Ni5AuSn6 (R-3)

This crystal was derived from AuSn (P63/mmc) by replacing 83.3% of the Au by Ni in an ordered pattern.

We optimised the atoms and lattice with plane-wave r2SCAN, keeping the symmetry. For comparison we relaxed it with PBEsol and the machine-learned potential PET-OMat-S.

Computing times, on virtual CPUs of a shared AMD EPYC server
Method | k-points | One run
r2SCAN | 6×6×6 | 1.8 min on 1 CPU
PBEsol | 6×6×6 | 61 s on 1 CPU
r2SCAN+rVV10 | 6×6×6 | 65 s on 1 CPU
PET-OMat-S | n/a | under 1 s on 1 CPU
PBEsol+DMFT (w2dynamics) | 6×6×6 | not given
One run is the wall time to compute the 12-atom cell from scratch, at fixed geometry with those k-points, plus any analysis of its bands, orbitals and charges, which differs between methods. DMFT's k-points and times are for primitive cells, which can have fewer atoms, and one run covers its bands and all the iterations of its loop.

The properties listed below are for a state with no moment on Ni. The density of states is a broadened average over interpolated bands, and can be 20% or more from the value at the Fermi level itself.

{"space_group": "R-3 (No. 148, hexagonal axes)", "abc_angstrom": [6.965, 6.965, 15.33], "angles": [90, 90, 120], "sites": [["Sn", "18f", 0.3339, 0.018, 0.0797], ["Ni", "6c", 0, 0, 0.3321], ["Ni", "3a", 0, 0, 0], ["Au", "3b", 0, 0, 0.5], ["Ni", "6c", 0, 0, 0.1667]]}

Method | Formation energy (eV/atom) | Volume per atom (Å³) | Bulk modulus (GPa) | Density of states within 0.4 eV of E_F (states/eV per atom)
r2SCAN | −0.195 | 17.89 | n/a | 0.45
PBEsol | −0.285 | 17.62 | 123 | 0.48
PET-OMat-S | −0.234 | 18.40 | 106 | n/a

It has no band gap in r2SCAN, and the states at the Fermi level are mainly Ni d and Sn p. Dynamical mean-field theory (PBEsol+DMFT in w2dynamics; U = 8.5 eV and J = 0.93 eV on Ni d) describes the paramagnet at 600 K. Such results depend on U and J. The paramagnet is a Fermi liquid. It has a mass enhancement of 1.2 and no large unscreened d moment.

At 0 K, r2SCAN finds no imaginary vibration at the zone centre.